Pd2HgSe3 (P-3m1)

Pd2HgSe3 was derived from Pt2HgSe3 (P-3m1) by replacing Pt by Pd.

Structure relaxed by PBE in the program Quantum ESPRESSO. Relaxed separately: the machine-learned potential PET-OMat-S.

Computing times, on virtual CPUs of a shared server
Method | k-points | One run
PBE (Quantum ESPRESSO) | 5×5×6 | 2.8 min on 8 CPUs
PET-OMat-S | n/a | under 1 s on 1 CPU
One run is the wall time to compute the 12-atom cell from scratch, at fixed geometry with those k-points, plus any analysis of its bands, orbitals and charges, which differs between methods.

The density of states is a broadened average over interpolated bands, and can be 20% or more from the value at the Fermi level itself.

Property | PBE | PET-OMat-S
Formation energy (eV/atom) | −0.304 | −0.315
Volume per atom (Å³) | 21.85 | 21.98
Bulk modulus (GPa) | n/a | 44
Density of states within 0.4 eV of E_F (states/eV per atom) | 0.24 | n/a

It has no band gap in PBE, and the states at the Fermi level are mainly Se p and Pd d.

The measured lattice constant a is 7.3096 Å (Laufek et al., 2017), while PBE gives 7.473 Å. The measured lattice constant c is 5.2829 Å (Laufek et al., 2017), while PBE gives 5.422 Å. The measured volume per atom is 20.37 Å³ (Laufek et al., 2017), while PBE gives 21.85 Å³.

At 0 K, PET-OMat-S finds no imaginary vibration in a supercell of 24 atoms.

The crystal is trigonal (P-3m1). Its primitive cell in POSCAR format:
Pd2HgSe3
1.0
7.4729 0 0
-3.7364 6.4717 0
0 0 5.4218
Se Pd Hg
6 4 2
Direct
0.8278 0.6557 0.7621
0.8278 0.1722 0.7621
0.3443 0.1722 0.7621
0.1722 0.3443 0.2379
0.1722 0.8278 0.2379
0.6557 0.8278 0.2379
0 0 0
0.5 0.5 0
0 0.5 0
0.5 0 0
0.3333 0.6667 0.6445
0.6667 0.3333 0.3555